Crystal record: MgGeO2 (I4mm)

This crystal was modelled from MgSnO2 (Cmc21; itself made from SnO by substitution) by replacing Sn by Ge.

Structure relaxed by rev-vdW-DF2 in the program VASP. Relaxed separately: the hybrid HSE06+D3(BJ) (VASP), the machine-learned potential MACE-MPA-0+D3(BJ) and r2SCAN+D3(BJ) (VASP).

Computing times, on virtual CPUs of a shared AMD EPYC server
Method | k-points | One run
rev-vdW-DF2 (VASP) | 9×9×9 | 55 s on 1 CPU
r2SCAN+D3(BJ) (VASP) | 9×9×9 | 2.3 min on 1 CPU
DD-RSH-CAM (VASP) | 5×5×5 | 5.4 min on 4 CPUs
HSE06+D3(BJ) (VASP) | 8×8×8 | 7 min on 16 CPUs
RPA@r2SCAN (VASP) | n/a | 26 min on 8 CPUs
MACE-MPA-0+D3(BJ) | n/a | under 1 s on 1 CPU
One run is the wall time to compute the 4-atom cell from scratch, at fixed geometry with those k-points, plus any analysis of its bands, orbitals and charges, which differs between methods. HSE06+D3(BJ) (VASP) takes its exact exchange from every second k-point along each axis. One run of DD-RSH-CAM (VASP) leaves out the run for its permittivity. The RPA's time for a cell covers about twenty starts of its program, on the primitive cell and several k-meshes, which count as one run.

A machine-learned potential finds that this structure, once disturbed, distorts and gains at least 71 meV per atom. HSE06+D3(BJ) (VASP): In tests on layered crystals, this functional made a layer's own lattice about 1% too small, and put the layers about 3% too close.

Property | rev-vdW-DF2 | HSE06+D3(BJ) | MACE-MPA-0+D3(BJ) | r2SCAN+D3(BJ)
Band gap (eV) | 1.58 | 2.58 | n/a | 1.97
Formation energy (eV/atom) | −1.927 | −1.843 | −1.893 | −1.950
Volume per atom (Å³) | 14.98 | 14.16 | 15.66 | 14.41
Harmonic-mean electron mass (m_e) | 0.693 | n/a | n/a | 0.504
Harmonic-mean hole mass (m_e) | 1.02 | n/a | n/a | 1.00
Highest TO phonon at Γ (cm⁻¹) | 622 | n/a | 578 | 655

In rev-vdW-DF2 the gap is indirect; the valence edge is mainly O p. The hybrid DD-RSH-CAM in the program VASP disagrees on the band gap, giving 3.38 eV.

At 0 K, rev-vdW-DF2 finds it unstable against strain. The RPA's numerical error is about 5 meV per atom in a crystal with a clear gap and 15 in one without, or at times three times that, so it doesn't resolve smaller differences. In RPA@r2SCAN (VASP), at the rev-vdW-DF2 geometry and so with some strain energy, this crystal's formation energy from the elements is −1.913 eV/atom.

data_MgGeO2
_symmetry_space_group_name_H-M 'I4mm'
_symmetry_Int_Tables_number 107
_cell_length_a 3.715
_cell_length_b 3.715
_cell_length_c 8.679
_cell_angle_alpha 90
_cell_angle_beta 90
_cell_angle_gamma 90
loop_
_atom_site_label
_atom_site_fract_x
_atom_site_fract_y
_atom_site_fract_z
O1 0 0.5 0.4955
Mg1 0 0 0.4137
Ge1 0 0 0.0952

Mg has 4 O at 1.99 Å; Ge has 4 O at 2.05 Å.